Relaxed structures: Ti2NbVSi4

Biaxial strain was applied to Ti2NbVSi4 in the (010) plane. Positive strain is tensile. Indices refer to the conventional cell of the ordered crystal (Pmmm). The atoms and the rest of the lattice relaxed, so that the only stress is the imposed one.

Ti2NbVSi4 (Pmmm), relaxed in OFR2 (VASP):
{"group": "Pmmm", "cell": {"a": 3.506, "b": 4.362, "c": 7.444}, "sites": [["Nb", "1d", 0.5, 0, 0.5], ["Si", "2q", 0, 0, 0.2415], ["Si", "2t", 0.5, 0.5, 0.2425], ["Ti", "1b", 0.5, 0, 0], ["Ti", "1g", 0, 0.5, 0.5], ["V", "1e", 0, 0.5, 0]]}

Ti2NbVSi4 (Pmmm), -1.5% biaxial strain in the (010) plane, relaxed in r2SCAN (VASP):
{"group": "Pmmm", "cell": {"a": 3.464, "b": 4.448, "c": 7.353}, "sites": [["Nb", "1d", 0.5, 0, 0.5], ["Si", "2q", 0, 0, 0.2415], ["Si", "2t", 0.5, 0.5, 0.2426], ["Ti", "1b", 0.5, 0, 0], ["Ti", "1g", 0, 0.5, 0.5], ["V", "1e", 0, 0.5, 0]]}

Ti2NbVSi4 (Pmmm), -1.5% biaxial strain in the (010) plane, relaxed in PBEsol (VASP):
{"group": "Pmmm", "cell": {"a": 3.437, "b": 4.407, "c": 7.351}, "sites": [["Nb", "1d", 0.5, 0, 0.5], ["Si", "2q", 0, 0, 0.2413], ["Si", "2t", 0.5, 0.5, 0.2425], ["Ti", "1b", 0.5, 0, 0], ["Ti", "1g", 0, 0.5, 0.5], ["V", "1e", 0, 0.5, 0]]}

Ti2NbVSi4 (Pmmm), -1.5% biaxial strain in the (010) plane, relaxed in OFR2 (VASP):
{"group": "Pmmm", "cell": {"a": 3.453, "b": 4.43, "c": 7.333}, "sites": [["Nb", "1d", 0.5, 0, 0.5], ["Si", "2q", 0, 0, 0.2414], ["Si", "2t", 0.5, 0.5, 0.2426], ["Ti", "1b", 0.5, 0, 0], ["Ti", "1g", 0, 0.5, 0.5], ["V", "1e", 0, 0.5, 0]]}

Ti2NbVSi4 (Pmmm), -3% biaxial strain in the (010) plane, relaxed in r2SCAN (VASP):
{"group": "Pmmm", "cell": {"a": 3.411, "b": 4.501, "c": 7.241}, "sites": [["Nb", "1d", 0.5, 0, 0.5], ["Si", "2q", 0, 0, 0.2415], ["Si", "2t", 0.5, 0.5, 0.2426], ["Ti", "1b", 0.5, 0, 0], ["Ti", "1g", 0, 0.5, 0.5], ["V", "1e", 0, 0.5, 0]]}

Ti2NbVSi4 (Pmmm), -3% biaxial strain in the (010) plane, relaxed in PBEsol (VASP):
{"group": "Pmmm", "cell": {"a": 3.385, "b": 4.464, "c": 7.239}, "sites": [["Nb", "1d", 0.5, 0, 0.5], ["Si", "2q", 0, 0, 0.2413], ["Si", "2t", 0.5, 0.5, 0.2427], ["Ti", "1b", 0.5, 0, 0], ["Ti", "1g", 0, 0.5, 0.5], ["V", "1e", 0, 0.5, 0]]}

Ti2NbVSi4 (Pmmm), -3% biaxial strain in the (010) plane, relaxed in OFR2 (VASP):
{"group": "Pmmm", "cell": {"a": 3.401, "b": 4.484, "c": 7.221}, "sites": [["Nb", "1d", 0.5, 0, 0.5], ["Si", "2q", 0, 0, 0.2413], ["Si", "2t", 0.5, 0.5, 0.2426], ["Ti", "1b", 0.5, 0, 0], ["Ti", "1g", 0, 0.5, 0.5], ["V", "1e", 0, 0.5, 0]]}

Ti2NbVSi4 (Pmmm), -4.5% biaxial strain in the (010) plane, relaxed in r2SCAN (VASP):
{"group": "Pmmm", "cell": {"a": 3.359, "b": 4.559, "c": 7.129}, "sites": [["Nb", "1d", 0.5, 0, 0.5], ["Si", "2q", 0, 0, 0.2414], ["Si", "2t", 0.5, 0.5, 0.2426], ["Ti", "1b", 0.5, 0, 0], ["Ti", "1g", 0, 0.5, 0.5], ["V", "1e", 0, 0.5, 0]]}

Ti2NbVSi4 (Pmmm), -4.5% biaxial strain in the (010) plane, relaxed in PBEsol (VASP):
{"group": "Pmmm", "cell": {"a": 3.332, "b": 4.524, "c": 7.127}, "sites": [["Nb", "1d", 0.5, 0, 0.5], ["Si", "2q", 0, 0, 0.2412], ["Si", "2t", 0.5, 0.5, 0.2427], ["Ti", "1b", 0.5, 0, 0], ["Ti", "1g", 0, 0.5, 0.5], ["V", "1e", 0, 0.5, 0]]}

Ti2NbVSi4 (Pmmm), -4.5% biaxial strain in the (010) plane, relaxed in OFR2 (VASP):
{"group": "Pmmm", "cell": {"a": 3.348, "b": 4.543, "c": 7.109}, "sites": [["Nb", "1d", 0.5, 0, 0.5], ["Si", "2q", 0, 0, 0.2413], ["Si", "2t", 0.5, 0.5, 0.2427], ["Ti", "1b", 0.5, 0, 0], ["Ti", "1g", 0, 0.5, 0.5], ["V", "1e", 0, 0.5, 0]]}

Ti2NbVSi4 (Pmmm), -4.5% biaxial strain in the (010) plane, other dimensions held, relaxed in r2SCAN (VASP):
{"group": "Pmmm", "cell": {"a": 3.359, "b": 4.382, "c": 7.129}, "sites": [["Nb", "1d", 0.5, 0, 0.5], ["Si", "2q", 0, 0, 0.2408], ["Si", "2t", 0.5, 0.5, 0.2425], ["Ti", "1b", 0.5, 0, 0], ["Ti", "1g", 0, 0.5, 0.5], ["V", "1e", 0, 0.5, 0]]}

Ti2NbVSi4 (Pmmm), -4.5% biaxial strain in the (010) plane, other dimensions held, relaxed in PBEsol (VASP):
{"group": "Pmmm", "cell": {"a": 3.332, "b": 4.335, "c": 7.127}, "sites": [["Nb", "1d", 0.5, 0, 0.5], ["Si", "2q", 0, 0, 0.2405], ["Si", "2t", 0.5, 0.5, 0.2425], ["Ti", "1b", 0.5, 0, 0], ["Ti", "1g", 0, 0.5, 0.5], ["V", "1e", 0, 0.5, 0]]}

Ti2NbVSi4 (Pmmm), -4.5% biaxial strain in the (010) plane, other dimensions held, relaxed in OFR2 (VASP):
{"group": "Pmmm", "cell": {"a": 3.348, "b": 4.362, "c": 7.109}, "sites": [["Nb", "1d", 0.5, 0, 0.5], ["Si", "2q", 0, 0, 0.2407], ["Si", "2t", 0.5, 0.5, 0.2426], ["Ti", "1b", 0.5, 0, 0], ["Ti", "1g", 0, 0.5, 0.5], ["V", "1e", 0, 0.5, 0]]}
